Relaxed structures: Cr2O3

Biaxial strain was applied to Cr2O3 in the (0001) plane. Positive strain is tensile. The atoms and the rest of the lattice relaxed, so that the only stress is the imposed one.

Cr2O3 (R-3c), -1% biaxial strain in the (0001) plane, spin-polarized, relaxed in PBEsol (GPAW):
{"group": "R-3c", "cell": {"a": 4.805, "c": 13.896}, "sites": [["Cr", "12c", 0, 0, 0.1568], ["O", "18e", 0, 0.3165, 0.25]]}

Cr2O3 (R-3c), -2% biaxial strain in the (0001) plane, spin-polarized, relaxed in PBEsol (GPAW):
{"group": "R-3c", "cell": {"a": 4.757, "c": 14.045}, "sites": [["Cr", "12c", 0, 0, 0.1575], ["O", "18e", 0, 0.3181, 0.75]]}

Cr2O3 (R-3c), -3% biaxial strain in the (0001) plane, spin-polarized, relaxed in PBEsol (GPAW):
{"group": "R-3c", "cell": {"a": 4.708, "c": 14.19}, "sites": [["Cr", "12c", 0, 0, 0.1581], ["O", "18e", 0, 0.3196, 0.25]]}

Cr2O3 (R-3c), -3% biaxial strain in the (0001) plane, other dimensions held, spin-polarized, relaxed in PBEsol (GPAW):
{"group": "R-3c", "cell": {"a": 4.708, "c": 13.746}, "sites": [["Cr", "12c", 0, 0, 0.1582], ["O", "18e", 0, 0.3219, 0.25]]}
